Relaxed structures: NbRu5CoAl5

In NbRu5CoAl5, every Nb atom was replaced by Ti, Mo or Ta. Each began in the structure of NbRu5CoAl5, and the atoms and the lattice relaxed within its symmetry.

TiRu5CoAl5 (I-4m2), relaxed in PBEsol:
{"group": "I-4m2", "cell": {"a": 4.197, "c": 17.799}, "sites": [["Al", "2a", 0, 0, 0], ["Al", "4e", 0, 0, 0.1693], ["Al", "4e", 0, 0, 0.3305], ["Co", "2c", 0, 0.5, 0.25], ["Ru", "2d", 0, 0.5, 0.75], ["Ru", "4f", 0, 0.5, 0.0865], ["Ru", "4f", 0, 0.5, 0.5857], ["Ti", "2b", 0, 0, 0.5]]}

MoRu5CoAl5 (I-4m2), relaxed in PBEsol:
{"group": "I-4m2", "cell": {"a": 4.201, "c": 17.863}, "sites": [["Al", "2a", 0, 0, 0], ["Al", "4e", 0, 0, 0.1693], ["Al", "4e", 0, 0, 0.3292], ["Co", "2c", 0, 0.5, 0.25], ["Mo", "2b", 0, 0, 0.5], ["Ru", "2d", 0, 0.5, 0.75], ["Ru", "4f", 0, 0.5, 0.086], ["Ru", "4f", 0, 0.5, 0.5846]]}

TaRu5CoAl5 (I-4m2), relaxed in PBEsol:
{"group": "I-4m2", "cell": {"a": 4.229, "c": 17.867}, "sites": [["Al", "2a", 0, 0, 0], ["Al", "4e", 0, 0, 0.1693], ["Al", "4e", 0, 0, 0.3293], ["Co", "2c", 0, 0.5, 0.25], ["Ru", "2d", 0, 0.5, 0.75], ["Ru", "4f", 0, 0.5, 0.0878], ["Ru", "4f", 0, 0.5, 0.5866], ["Ta", "2b", 0, 0, 0.5]]}
